Relaxed structures: Mn6NiBi2

In Mn6NiBi2, every Mn atom was replaced by Zr, Nb or Hf. Each began in the structure of Mn6NiBi2, and the atoms and the lattice relaxed within its symmetry.

Mn6NiBi2 (P-62m), spin-polarized, relaxed in LDA (our DFT code) (doubtful):
{"group": "P-62m", "cell": {"a": 6.793, "c": 3.404}, "sites": [["Bi", "2d", "1/3", "2/3", 0.5], ["Mn", "3f", 0, 0.3432, 0], ["Mn", "3g", 0, 0.7678, 0.5], ["Ni", "1a", 0, 0, 0]]}

Mn6NiBi2 (P-62m), spin-polarized, relaxed in r2SCAN+rVV10 (our DFT code):
{"group": "P-62m", "cell": {"a": 7.468, "c": 3.411}, "sites": [["Bi", "2d", "1/3", "2/3", 0.5], ["Mn", "3f", 0, 0.3402, 0], ["Mn", "3g", 0, 0.763, 0.5], ["Ni", "1a", 0, 0, 0]]}

Mn6NiBi2 (P-62m), spin-polarized, relaxed in HISS (our DFT code):
{"group": "P-62m", "cell": {"a": 7.716, "c": 3.584}, "sites": [["Bi", "2d", "1/3", "2/3", 0.5], ["Mn", "3f", 0, 0.3452, 0], ["Mn", "3g", 0, 0.7684, 0.5], ["Ni", "1a", 0, 0, 0]]}

Zr6NiBi2 (P-62m), relaxed in r2SCAN (our DFT code):
{"group": "P-62m", "cell": {"a": 7.874, "c": 3.716}, "sites": [["Bi", "2d", "1/3", "2/3", 0.5], ["Ni", "1a", 0, 0, 0], ["Zr", "3f", 0, 0.3954, 0], ["Zr", "3g", 0, 0.7646, 0.5]]}

Zr6NiBi2 (P-62m), relaxed in PBEsol (VASP):
{"group": "P-62m", "cell": {"a": 7.816, "c": 3.659}, "sites": [["Bi", "2d", "1/3", "2/3", 0.5], ["Ni", "1a", 0, 0, 0], ["Zr", "3f", 0, 0.3944, 0], ["Zr", "3g", 0, 0.7629, 0.5]]}

Zr6NiBi2 (P-62m), relaxed in LDA (our DFT code):
{"group": "P-62m", "cell": {"a": 7.749, "c": 3.629}, "sites": [["Bi", "2d", "1/3", "2/3", 0.5], ["Ni", "1a", 0, 0, 0], ["Zr", "3f", 0, 0.3943, 0], ["Zr", "3g", 0, 0.763, 0.5]]}

Zr6NiBi2 (P-62m), relaxed in r2SCAN+rVV10 (our DFT code):
{"group": "P-62m", "cell": {"a": 7.849, "c": 3.7}, "sites": [["Bi", "2d", "1/3", "2/3", 0.5], ["Ni", "1a", 0, 0, 0], ["Zr", "3f", 0, 0.3958, 0], ["Zr", "3g", 0, 0.764, 0.5]]}

Zr6NiBi2 (P-62m), relaxed in HSE06 (our DFT code):
{"group": "P-62m", "cell": {"a": 7.851, "c": 3.693}, "sites": [["Bi", "2d", "1/3", "2/3", 0.5], ["Ni", "1a", 0, 0, 0], ["Zr", "3f", 0, 0.3968, 0], ["Zr", "3g", 0, 0.7646, 0.5]]}

Zr6NiBi2 (P-62m), relaxed in HISS (our DFT code):
{"group": "P-62m", "cell": {"a": 7.838, "c": 3.694}, "sites": [["Bi", "2d", "1/3", "2/3", 0.5], ["Ni", "1a", 0, 0, 0], ["Zr", "3f", 0, 0.3978, 0], ["Zr", "3g", 0, 0.765, 0.5]]}

Nb6NiBi2 (P-62m), relaxed in PBEsol (VASP):
{"group": "P-62m", "cell": {"a": 7.487, "c": 3.456}, "sites": [["Bi", "2d", "1/3", "2/3", 0.5], ["Nb", "3f", 0, 0.361, 0], ["Nb", "3g", 0, 0.7603, 0.5], ["Ni", "1a", 0, 0, 0]]}

Nb6NiBi2 (P-62m), relaxed in LDA (our DFT code):
{"group": "P-62m", "cell": {"a": 7.434, "c": 3.438}, "sites": [["Bi", "2d", "1/3", "2/3", 0.5], ["Nb", "3f", 0, 0.3609, 0], ["Nb", "3g", 0, 0.7604, 0.5], ["Ni", "1a", 0, 0, 0]]}

Nb6NiBi2 (P-62m), relaxed in r2SCAN+rVV10 (our DFT code):
{"group": "P-62m", "cell": {"a": 7.505, "c": 3.489}, "sites": [["Bi", "2d", "1/3", "2/3", 0.5], ["Nb", "3f", 0, 0.364, 0], ["Nb", "3g", 0, 0.7611, 0.5], ["Ni", "1a", 0, 0, 0]]}

Nb6NiBi2 (P-62m), relaxed in HSE06 (our DFT code):
{"group": "P-62m", "cell": {"a": 7.502, "c": 3.47}, "sites": [["Bi", "2d", "1/3", "2/3", 0.5], ["Nb", "3f", 0, 0.363, 0], ["Nb", "3g", 0, 0.761, 0.5], ["Ni", "1a", 0, 0, 0]]}

Nb6NiBi2 (P-62m), relaxed in HISS (our DFT code):
{"group": "P-62m", "cell": {"a": 7.463, "c": 3.477}, "sites": [["Bi", "2d", "1/3", "2/3", 0.5], ["Nb", "3f", 0, 0.3666, 0], ["Nb", "3g", 0, 0.7614, 0.5], ["Ni", "1a", 0, 0, 0]]}

Hf6NiBi2 (P-62m), relaxed in LDA (our DFT code):
{"group": "P-62m", "cell": {"a": 7.659, "c": 3.591}, "sites": [["Bi", "2d", "1/3", "2/3", 0.5], ["Hf", "3f", 0, 0.3884, 0], ["Hf", "3g", 0, 0.7645, 0.5], ["Ni", "1a", 0, 0, 0]]}

Hf6NiBi2 (P-62m), relaxed in HISS (our DFT code):
{"group": "P-62m", "cell": {"a": 7.757, "c": 3.665}, "sites": [["Bi", "2d", "1/3", "2/3", 0.5], ["Hf", "3f", 0, 0.3932, 0], ["Hf", "3g", 0, 0.766, 0.5], ["Ni", "1a", 0, 0, 0]]}

Nb6NiBi2 (P-62m), held on the lattice of Mn6NiBi2, relaxed in r2SCAN (our DFT code):
{"group": "P-62m", "cell": {"a": 7.51, "c": 3.446}, "sites": [["Bi", "2d", "1/3", "2/3", 0.5], ["Nb", "3f", 0, 0.3634, 0], ["Nb", "3g", 0, 0.76, 0.5], ["Ni", "1a", 0, 0, 0]]}

Nb6NiBi2 (P-62m), held on the lattice of Mn6NiBi2, relaxed in PBEsol (VASP):
{"group": "P-62m", "cell": {"a": 7.251, "c": 3.202}, "sites": [["Bi", "2d", "1/3", "2/3", 0.5], ["Nb", "3f", 0, 0.3661, 0], ["Nb", "3g", 0, 0.7526, 0.5], ["Ni", "1a", 0, 0, 0]]}

Nb6NiBi2 (P-62m), held on the lattice of Mn6NiBi2, relaxed in LDA (our DFT code) (doubtful: it relaxed to a cell whose proportions differ from the given one's by over 8%):
{"group": "P-62m", "cell": {"a": 6.778, "c": 3.421}, "sites": [["Bi", "2d", "1/3", "2/3", 0.5], ["Nb", "3f", 0, 0.3814, 0], ["Nb", "3g", 0, 0.7609, 0.5], ["Ni", "1a", 0, 0, 0]]}

Nb6NiBi2 (P-62m), held on the lattice of Mn6NiBi2, relaxed in r2SCAN+rVV10 (our DFT code):
{"group": "P-62m", "cell": {"a": 7.468, "c": 3.411}, "sites": [["Bi", "2d", "1/3", "2/3", 0.5], ["Nb", "3f", 0, 0.3648, 0], ["Nb", "3g", 0, 0.7587, 0.5], ["Ni", "1a", 0, 0, 0]]}

Nb6NiBi2 (P-62m), held on the lattice of Mn6NiBi2, relaxed in HSE06 (our DFT code):
{"group": "P-62m", "cell": {"a": 7.664, "c": 3.54}, "sites": [["Bi", "2d", "1/3", "2/3", 0.5], ["Nb", "3f", 0, 0.3561, 0], ["Nb", "3g", 0, 0.764, 0.5], ["Ni", "1a", 0, 0, 0]]}

Nb6NiBi2 (P-62m), held on the lattice of Mn6NiBi2, relaxed in HISS (our DFT code):
{"group": "P-62m", "cell": {"a": 7.716, "c": 3.584}, "sites": [["Bi", "2d", "1/3", "2/3", 0.5], ["Nb", "3f", 0, 0.3558, 0], ["Nb", "3g", 0, 0.7661, 0.5], ["Ni", "1a", 0, 0, 0]]}
